Relaxed structures: CdZn5O6

In CdZn5O6 at 8 GPa, every Zn atom was replaced by Mg, Co or Cu. Each began in the structure of CdZn5O6, and the atoms and the lattice relaxed at 8 GPa within its symmetry.

CdMg5O6 (P3m1), at 8 GPa, relaxed in PBE (VASP):
{"group": "P3m1", "cell": {"a": 3.28, "c": 15.607}, "sites": [["Cd", "1a", 0, 0, 0.8283], ["Mg", "1a", 0, 0, 0.1757], ["Mg", "1a", 0, 0, 0.4944], ["Mg", "1b", "1/3", "2/3", 0.0161], ["Mg", "1b", "1/3", "2/3", 0.3351], ["Mg", "1b", "1/3", "2/3", 0.6538], ["O", "1a", 0, 0, 0.0507], ["O", "1a", 0, 0, 0.3693], ["O", "1a", 0, 0, 0.6862], ["O", "1b", "1/3", "2/3", 0.21], ["O", "1b", "1/3", "2/3", 0.5286], ["O", "1b", "1/3", "2/3", 0.8911]]}

CdCo5O6 (P3m1), at 8 GPa, spin-polarized, relaxed in PBE (VASP):
{"group": "P3m1", "cell": {"a": 3.186, "c": 16.036}, "sites": [["Cd", "1a", 0, 0, 0.8269], ["Co", "1a", 0, 0, 0.1734], ["Co", "1a", 0, 0, 0.4911], ["Co", "1b", "1/3", "2/3", 0.0157], ["Co", "1b", "1/3", "2/3", 0.3323], ["Co", "1b", "1/3", "2/3", 0.6487], ["O", "1a", 0, 0, 0.0527], ["O", "1a", 0, 0, 0.3702], ["O", "1a", 0, 0, 0.6893], ["O", "1b", "1/3", "2/3", 0.2116], ["O", "1b", "1/3", "2/3", 0.5285], ["O", "1b", "1/3", "2/3", 0.899]]}

CdCu5O6 (P3m1), at 8 GPa, spin-polarized, relaxed in PBE (VASP):
{"group": "P3m1", "cell": {"a": 3.148, "c": 16.389}, "sites": [["Cd", "1a", 0, 0, 0.8242], ["Cu", "1a", 0, 0, 0.1713], ["Cu", "1a", 0, 0, 0.4904], ["Cu", "1b", "1/3", "2/3", 0.0107], ["Cu", "1b", "1/3", "2/3", 0.3307], ["Cu", "1b", "1/3", "2/3", 0.6498], ["O", "1a", 0, 0, 0.0549], ["O", "1a", 0, 0, 0.3736], ["O", "1a", 0, 0, 0.6919], ["O", "1b", "1/3", "2/3", 0.2139], ["O", "1b", "1/3", "2/3", 0.5324], ["O", "1b", "1/3", "2/3", 0.8956]]}
